Monoclinic TaMoSe4 from first principles

This crystal was derived from TaMoS4 (Pm; itself made from MoS2 by substitution) by replacing S by Se.

We optimised the atoms and lattice with plane-wave rev-vdW-DF2 in VASP, keeping the symmetry.

Computing times, on virtual CPUs of a shared server
Method | k-points | One run
rev-vdW-DF2 (VASP) | 7×11×6 | 2.3 min on 4 CPUs
One run is the wall time to compute the 6-atom cell from scratch, at fixed geometry with those k-points, plus any analysis of its bands, orbitals and charges, which differs between methods.

The density of states is a broadened average over interpolated bands, and can be 20% or more from the value at the Fermi level itself.

Monoclinic, Pm (No. 6), with a = 5.874 Å, b = 3.384 Å, c = 6.647 Å, β = 107.3°
Se 1a (0.581, 0, 0.735), 1a (0.759, 0, 0.266), 1b (0.076, 1/2, 0.739), 1b (0.251, 1/2, 0.262)
Mo 1a (0.999, 0, 0.001)
Ta 1b (0.502, 1/2, 0.001)

Property | rev-vdW-DF2
Formation energy (eV/atom) | −0.739
Volume per atom (Å³) | 21.02
Density of states at E_F (states/eV per atom) | 0.55

It has no band gap in rev-vdW-DF2, and the states at the Fermi level are mainly Mo d, Ta d and Se p.

A sample of this composition has been made, with a cell that fits R3m (Hotje et al., 2005).